Trigonal Sn2GePb5 from first principles

Sn2GePb5 was derived from Sn2GeSi5 (P3m1; itself made from Si by substitution) by replacing Si by Pb.

How was it computed?
Structure relaxed by PBEsol in our DFT code. Relaxed separately: the machine-learned potential SevenNet-l3i5.

Computing times, on virtual CPUs of a shared Intel Xeon (Granite Rapids) server
Method | k-points | One run
PBEsol (our DFT code) | 9×9×1 | 5.6 min on 1 CPU
r2SCAN (VASP) | 9×9×1 | not given
SevenNet-l3i5 | n/a | under 1 s on 1 CPU
One run is the wall time to compute the 16-atom cell from scratch, at fixed geometry with those k-points, plus any analysis of its bands, orbitals and charges, which differs between methods.

A machine-learned potential finds that this structure, once disturbed, distorts and gains at least 41 meV per atom. The density of states is a broadened average over interpolated bands, and can be 20% or more from the value at the Fermi level itself.

Where are the atoms?
data_Sn2GePb5
_symmetry_space_group_name_H-M 'P3m1'
_symmetry_Int_Tables_number 156
_cell_length_a 4.707
_cell_length_b 4.707
_cell_length_c 30.945
_cell_angle_alpha 90
_cell_angle_beta 90
_cell_angle_gamma 120
loop_
_atom_site_label
_atom_site_fract_x
_atom_site_fract_y
_atom_site_fract_z
Pb1 0.3333 0.6667 0.1432
Pb2 0 0 0.1063
Pb3 0.3333 0.6667 0.2399
Pb4 0.3333 0.6667 0.3966
Pb5 0 0 0.5092
Pb6 0 0 0.6068
Pb7 0.3333 0.6667 0.7332
Pb8 0 0 0.7705
Pb9 0.3333 0.6667 0.8822
Pb10 0.3333 0.6667 0.9797
Ge1 0.3333 0.6667 0.4857
Ge2 0 0 0.8594
Sn1 0 0 0.0119
Sn2 0 0 0.2723
Sn3 0 0 0.364
Sn4 0.3333 0.6667 0.6391

What does the calculation predict?
Formation energy (eV/atom): PBEsol gives 0.286, SevenNet-l3i5 gives 0.180
Volume per atom (Å³): PBEsol gives 37.11, SevenNet-l3i5 gives 39.86
Density of states within 0.4 eV of E_F (states/eV per atom): PBEsol gives 0.31
Highest phonon at Γ (cm⁻¹): PBEsol gives 168, SevenNet-l3i5 gives 162

It has no band gap in PBEsol.

What is known of its stability?
At 0 K, PBEsol finds no imaginary vibration at the zone centre, though SevenNet-l3i5 finds it unstable, with imaginary vibration in a supercell of 64 atoms (down to 25i cm⁻¹). In PBEsol it is unstable against its elements.